Al2B3N3As2 (R3m)

This crystal was built from In2B3N3P2 (R3m; itself made from BN by substitution) by replacing In by Al, then replacing P by As.

We optimised the atoms and lattice with plane-wave r2SCAN+rVV10 in VASP, keeping the symmetry. For comparison we relaxed it with vdW-DF2 (VASP).

Computing times, on virtual CPUs of a shared Intel Xeon server
Method | k-points | One run
r2SCAN+rVV10 (VASP) | 12×12×12 | 4.2 min on 4 CPUs
vdW-DF2 (VASP) | 12×12×12 | 3.6 min on 2 CPUs
One run is the wall time to compute the 10-atom cell from scratch, at fixed geometry with those k-points, plus any analysis of its bands, orbitals and charges, which differs between methods.

A machine-learned potential finds that this structure, once disturbed, distorts and gains at least 26 meV per atom. vdW-DF2 is the second nonlocal van der Waals functional, made for molecules. The density of states is a broadened average over interpolated bands, and can be 20% or more from the value at the Fermi level itself.

Method | Formation energy (eV/atom) | Volume per atom (Å³) | Density of states at E_F (states/eV per atom)
r2SCAN+rVV10 | −0.354 | 11.02 | 0.12
vdW-DF2 | −0.224 | 12.24 | 0.12

It has no band gap in r2SCAN+rVV10.

The crystal is trigonal (R3m). Its primitive cell in extended XYZ format, in Å:
10
Lattice="-1.4337 2.4832 0 1.4337 2.4832 0 -1.4337 -0.8277 -15.4776" pbc="T T T"
B 0 1.655 -14.887
B 0 3.311 -2.617
B -1.434 2.483 -10.279
N 0 1.655 -3
N -1.434 0.828 -10.785
N 0 1.655 -13.383
As 0 3.311 -0.442
As -1.434 2.483 -8.155
Al 0 1.655 -5.06
Al -1.434 0.828 -12.65